Relaxed structures: LaAgGa2Al

In LaAgGa2Al, a fraction x of the Al atoms was replaced by In. Every composition used one cell of 15 atoms with 3 of these sites, and the atoms and the lattice relaxed.

LaAgGa2Al (I-4m2), relaxed in optPBE-vdW (VASP):
{"group": "I-4m2", "cell": {"a": 4.338, "c": 11.159}, "sites": [["Ag", "2d", 0, 0.5, 0.75], ["Al", "2c", 0, 0.5, 0.25], ["Ga", "4e", 0, 0, 0.3873], ["La", "2a", 0, 0, 0]]}

La3Ag3Ga6Al2In (F222), relaxed in PBEsol (VASP):
{"group": "F222", "cell": {"a": 6.06, "b": 11.05, "c": 18.186}, "sites": [["Ag", "4c", 0.25, 0.25, 0.25], ["Ag", "8h", 0.25, 0.25, 0.5811], ["Al", "8h", 0.25, 0.25, 0.0811], ["Ga", "8f", 0, 0.1114, 0], ["Ga", "16k", 0.0096, 0.1111, 0.3365], ["In", "4d", 0.25, 0.25, 0.75], ["La", "4b", 0, 0, 0.5], ["La", "8g", 0, 0, 0.1663]]}

La3Ag3Ga6Al2In (F222), relaxed in optPBE-vdW (VASP):
{"group": "F222", "cell": {"a": 6.192, "b": 11.223, "c": 18.582}, "sites": [["Ag", "4c", 0.25, 0.25, 0.25], ["Ag", "8h", 0.25, 0.25, 0.5812], ["Al", "8h", 0.25, 0.25, 0.0807], ["Ga", "8f", 0, 0.1117, 0], ["Ga", "16k", 0.0114, 0.1112, 0.337], ["In", "4d", 0.25, 0.25, 0.75], ["La", "4b", 0, 0, 0.5], ["La", "8g", 0, 0, 0.1662]]}

La3Ag3Ga6AlIn2 (F222), relaxed in PBEsol (VASP):
{"group": "F222", "cell": {"a": 6.108, "b": 11.114, "c": 18.332}, "sites": [["Ag", "4d", 0.25, 0.25, 0.75], ["Ag", "8h", 0.25, 0.25, 0.0856], ["Al", "4c", 0.25, 0.25, 0.25], ["Ga", "8f", 0, 0.1095, 0.5], ["Ga", "16k", 0.0094, 0.1102, 0.1698], ["In", "8h", 0.25, 0.25, 0.5851], ["La", "4a", 0, 0, 0], ["La", "8g", 0, 0, 0.333]]}

La3Ag3Ga6AlIn2 (F222), relaxed in optPBE-vdW (VASP):
{"group": "F222", "cell": {"a": 6.245, "b": 11.305, "c": 18.748}, "sites": [["Ag", "4c", 0.25, 0.25, 0.25], ["Ag", "8h", 0.25, 0.25, 0.5854], ["Al", "4d", 0.25, 0.25, 0.75], ["Ga", "8f", 0, 0.1094, 0], ["Ga", "16k", 0.0114, 0.1102, 0.6703], ["In", "8h", 0.25, 0.25, 0.0855], ["La", "4b", 0, 0, 0.5], ["La", "8g", 0, 0, 0.167]]}

LaAgGa2In (F222), relaxed in r2SCAN (VASP):
{"group": "F222", "cell": {"a": 6.227, "b": 6.23, "c": 11.279}, "sites": [["Ag", "4d", 0.25, 0.25, 0.75], ["Ga", "8g", 0, 0, 0.3913], ["In", "4c", 0.25, 0.25, 0.25], ["La", "4a", 0, 0, 0]]}

LaAgGa2In (F222), relaxed in PBEsol (VASP):
{"group": "F222", "cell": {"a": 6.152, "b": 6.155, "c": 11.189}, "sites": [["Ag", "4d", 0.25, 0.25, 0.75], ["Ga", "8g", 0, 0, 0.3913], ["In", "4c", 0.25, 0.25, 0.25], ["La", "4a", 0, 0, 0]]}

LaAgGa2In (F222), relaxed in optPBE-vdW (VASP):
{"group": "F222", "cell": {"a": 6.292, "b": 6.297, "c": 11.411}, "sites": [["Ag", "4d", 0.25, 0.25, 0.75], ["Ga", "8g", 0, 0, 0.3916], ["In", "4c", 0.25, 0.25, 0.25], ["La", "4a", 0, 0, 0]]}
